Computed properties of In3Al2P2Sb3 (R3m)

In3Al2P2Sb3 was modelled from In3Ga2P2Sb3 (R3m; itself made from InSb by substitution) by replacing Ga by Al.

Our DFT code relaxed the cell in r2SCAN, with our DFT code's soft PAW datasets, plane waves to 500 eV, Gaussian smearing of 0.1 eV. A copy was also relaxed with the hybrid HSE06 (our DFT code) and PBEsol (our DFT code).

Computing times, on virtual CPUs of a shared AMD EPYC server
Method | k-points | One run
r2SCAN (our DFT code) | 8×8×8 | 3 min on 1 CPU
PBEsol (our DFT code) | 8×8×8 | 2 min on 1 CPU
r2SCAN+SOC (our DFT code) | 8×8×8 | 2.1 min on 4 CPUs
TASK (VASP) | 8×8×8 | not given
HSE03+SOC (our DFT code) | 5×5×5 | 2.5 min on 16 CPUs
HSE06 (our DFT code) | 8×8×8 | 74 s on 16 CPUs
One run is the wall time to compute the 10-atom cell from scratch, at fixed geometry with those k-points, plus any analysis of its bands, orbitals and charges, which differs between methods.

Spin-orbit coupling is left out of the properties listed below, though the crystal holds Sb. The formation energy's elemental references include orthorhombic P.

The crystal is trigonal (R3m). Its primitive cell in extended XYZ format, in Å:
10
Lattice="0 -3.7509 -2.1656 0 3.7509 -2.1656 17.8219 1.2503 2.1656" pbc="T T T"
P 14.976 1.25 -2.166
P 11.61 2.501 0
Al 10.995 0 0
Al 3.494 -1.25 -2.166
In 17.523 1.25 -2.166
In 14.192 2.501 0
In 7.207 1.25 -2.166
Sb 8.339 0 0
Sb 4.391 1.25 -2.166
Sb 0.839 -1.25 -2.166

At 0 K, r2SCAN finds no imaginary vibration at the zone centre.

Method | Band gap (eV) | Formation energy (eV/atom) | Volume per atom (Å³)
r2SCAN | 0.08 | −0.255 | 28.95
HSE06 | 0.29 | −0.241 | 28.84
PBEsol | 0.00 | −0.103 | 28.57

The r2SCAN gap is so narrow that the bands may be crossed or inverted. TASK in the program VASP disagrees on the band gap, giving 0.59 eV.